Relaxed structures: Ca2MgAsSb

Hydrostatic pressure was applied to Ca2MgAsSb. The atoms and the lattice relaxed at each pressure.

Ca2MgAsSb (Cmc21), at 2 GPa, relaxed in r2SCAN:
{"group": "Cmc2_1", "cell": {"a": 4.373, "b": 16.277, "c": 7.52}, "sites": [["As", "4a", 0, 0.1757, 0.2429], ["Ca", "4a", 0, 0.0377, 0.9983], ["Ca", "4a", 0, 0.2111, 0.6309], ["Mg", "4a", 0, 0.4004, 0.8323], ["Sb", "4a", 0, 0.4307, 0.2065]]}

Ca2MgAsSb (Cmc21), at 2 GPa, relaxed in PBEsol:
{"group": "Cmc2_1", "cell": {"a": 4.365, "b": 16.084, "c": 7.387}, "sites": [["As", "4a", 0, 0.1762, 0.2393], ["Ca", "4a", 0, 0.0351, 0.9993], ["Ca", "4a", 0, 0.2116, 0.6306], ["Mg", "4a", 0, 0.4004, 0.8305], ["Sb", "4a", 0, 0.4284, 0.2111]]}

Ca2MgAsSb (Cmc21), at 4 GPa, relaxed in r2SCAN:
{"group": "Cmc2_1", "cell": {"a": 4.35, "b": 16.056, "c": 7.377}, "sites": [["As", "4a", 0, 0.1753, 0.2594], ["Ca", "4a", 0, 0.0355, 0.5019], ["Ca", "4a", 0, 0.2116, 0.8681], ["Mg", "4a", 0, 0.4004, 0.6692], ["Sb", "4a", 0, 0.429, 0.2906]]}

Ca2MgAsSb (Cmc21), at 4 GPa, relaxed in PBEsol:
{"group": "Cmc2_1", "cell": {"a": 4.351, "b": 15.868, "c": 7.212}, "sites": [["As", "4a", 0, 0.1756, 0.2643], ["Ca", "4a", 0, 0.0318, 0.5006], ["Ca", "4a", 0, 0.2122, 0.8677], ["Mg", "4a", 0, 0.4004, 0.672], ["Sb", "4a", 0, 0.4261, 0.2845]]}

Ca2MgAsSb (Cmc21), at 6 GPa, relaxed in r2SCAN:
{"group": "Cmc2_1", "cell": {"a": 4.335, "b": 15.867, "c": 7.235}, "sites": [["As", "4a", 0, 0.1747, 0.262], ["Ca", "4a", 0, 0.0328, 0.502], ["Ca", "4a", 0, 0.2121, 0.8668], ["Mg", "4a", 0, 0.4004, 0.6711], ["Sb", "4a", 0, 0.4272, 0.2873]]}

Ca2MgAsSb (Cmc21), at 6 GPa, relaxed in PBEsol:
{"group": "Cmc2_1", "cell": {"a": 4.349, "b": 15.705, "c": 7.018}, "sites": [["As", "4a", 0, 0.175, 0.231], ["Ca", "4a", 0, 0.0279, 0.9995], ["Ca", "4a", 0, 0.2122, 0.6359], ["Mg", "4a", 0, 0.4001, 0.8239], ["Sb", "4a", 0, 0.424, 0.2205]]}
